Computed properties of ZnSnPAs (R3m)

The starting structure is that of InP (F-43m), with In replaced by equal parts of Zn and Sn and half of the P replaced by As in one ordered arrangement.

Method
The geometry is from PBE (GPAW, 550 eV cutoff) under symmetry constraints. Values from the machine-learned potential PET-OMAD-S follow a separate relaxation.

Computing times, on virtual CPUs of a shared server
Method | k-points | One run
PBE (GPAW) | 10×10×10 | 6 min on 2 CPUs
PET-OMAD-S | n/a | under 1 s on 1 CPU
One run is the wall time to compute the 4-atom cell from scratch, at fixed geometry with those k-points, plus any analysis of its bands, orbitals and charges, which differs between methods.

The density of states is a broadened average over interpolated bands, and can be 20% or more from the value at the Fermi level itself. The formation energy's elemental references include orthorhombic P.

Structure
The crystal is trigonal (R3m). Its primitive cell in POSCAR format:
ZnSnPAs
1.0
-4.1343 0 0
-2.0671 -3.5804 0
2.0671 1.1935 6.6815
P Zn As Sn
1 1 1 1
Direct
0.883 0.883 0.6488
0.0062 0.0062 0.0185
0.3658 0.3658 0.0974
0.4951 0.4951 0.4853

Properties
Property | Method and value
Formation energy (eV/atom) | PBE gives −0.137, PET-OMAD-S gives −0.106
Volume per atom (Å³) | PBE gives 24.73, PET-OMAD-S gives 23.61
Bulk modulus (GPa) | PET-OMAD-S gives 62
Density of states at E_F (states/eV per atom) | PBE gives 0.12
Highest phonon at Γ (cm⁻¹) | PET-OMAD-S gives 316

It has no band gap in PBE.

Experiment
A sample of this composition has been made, with a cell that fits I-42d (Ramirez et al., 2024).

Stability
At 0 K, local-orbital PBE in the program CP2K finds a vibration that is very soft or unstable.